Relaxed structures: SnAs

One point defect at a time was put into SnAs: As vacancy; Sn vacancy; H interstitial. The perfect cell has 32 atoms. Its lattice was held, and the atoms relaxed.

A neutral As vacancy in SnAs (Fm-3m), 32-atom cell, relaxed in r2SCAN (VASP):
{"group": "Im-3m", "cell": {"a": 11.501}, "sites": [["As", "6b", 0, 0, 0.5], ["As", "24h", 0, 0.2506, 0.2506], ["Sn", "8c", 0.25, 0.25, 0.25], ["Sn", "12d", 0, 0.25, 0.5], ["Sn", "12e", 0, 0, 0.2539]]}

A neutral As vacancy in SnAs (Fm-3m), 32-atom cell, relaxed in PBEsol (VASP):
{"group": "Im-3m", "cell": {"a": 11.43}, "sites": [["As", "6b", 0, 0, 0.5], ["As", "24h", 0, 0.2503, 0.2503], ["Sn", "8c", 0.25, 0.25, 0.25], ["Sn", "12d", 0, 0.25, 0.5], ["Sn", "12e", 0, 0, 0.25]]}

A neutral Sn vacancy in SnAs (Fm-3m), 32-atom cell, relaxed in r2SCAN (VASP):
{"group": "Im-3m", "cell": {"a": 11.501}, "sites": [["As", "8c", 0.25, 0.25, 0.25], ["As", "12d", 0, 0.25, 0.5], ["As", "12e", 0, 0, 0.257], ["Sn", "6b", 0, 0, 0.5], ["Sn", "24h", 0, 0.2489, 0.2489]]}

A neutral H interstitial in SnAs (Fm-3m), 32-atom cell, relaxed in r2SCAN (VASP):
33
Lattice="-5.7503 -5.7503 5.7503 -5.7503 5.7503 -5.7503 -5.7503 -5.7503 -5.7503" pbc="T T T"
As -8.895 0.045 -8.625
Sn -14.428 -5.741 -5.755
As -8.669 -2.858 -5.75
Sn -5.793 -2.855 -5.755
As -5.789 0.006 -5.77
Sn -5.794 2.89 -5.751
As -11.539 -5.744 -5.731
Sn -11.544 -2.861 -5.75
Sn -8.678 0.009 -5.745
As -11.543 -8.618 -2.875
H -13.097 -6.059 -2.875
As -8.582 -5.753 -2.875
Sn -5.89 -5.775 -2.875
Sn -11.231 -5.668 -2.875
As -11.534 -2.888 -2.875
As -5.78 -2.881 -2.875
Sn -2.908 -2.877 -2.875
Sn -8.646 -2.839 -2.875
As -8.664 0.005 -2.875
Sn -5.791 -0.011 -2.875
As -2.913 0.02 -2.875
Sn -2.948 2.841 -2.875
As -5.808 2.864 -2.875
As -8.67 -8.609 0
Sn -8.659 -5.745 0.024
As -5.794 -5.748 0.004
As -8.669 -2.858 0
Sn -5.793 -2.855 0.005
As -2.92 -2.859 0
Sn -2.909 0.005 -0.024
As -0.044 0.002 -0.004
Sn -5.79 -5.697 2.875
Sn -2.922 -2.889 2.875

A neutral H interstitial in SnAs (Fm-3m), 32-atom cell, relaxed in PBEsol (VASP):
33
Lattice="-5.715 -5.715 5.715 -5.715 5.715 -5.715 -5.715 -5.715 -5.715" pbc="T T T"
As -8.802 0.078 -8.573
Sn -14.336 -5.69 -5.72
As -11.475 -5.698 -5.696
Sn -8.609 -5.696 -5.729
As -5.757 -5.702 -5.716
Sn -11.471 -2.833 -5.717
As -8.612 -2.826 -5.717
Sn -5.755 -2.832 -5.719
Sn -8.621 0.025 -5.71
As -5.76 0.017 -5.735
Sn -5.756 2.882 -5.713
As -11.485 -8.55 -2.858
H -13.051 -6.335 -2.858
Sn -5.837 -5.758 -2.858
As -8.541 -5.711 -2.858
Sn -11.21 -5.602 -2.858
As -5.724 -2.878 -2.858
As -11.453 -2.83 -2.858
Sn -8.58 -2.825 -2.858
Sn -2.861 -2.827 -2.858
As -8.614 0.014 -2.858
Sn -5.756 -0.021 -2.858
As -2.894 0.02 -2.858
As -5.784 2.842 -2.858
Sn -2.946 2.802 -2.858
As -8.614 -8.544 0
Sn -8.609 -5.696 0.014
As -5.757 -5.702 0.001
As -8.612 -2.826 0.002
Sn -5.755 -2.832 0.004
As -2.899 -2.829 0
Sn -5.751 -5.65 2.858
Sn -2.915 -2.859 2.858
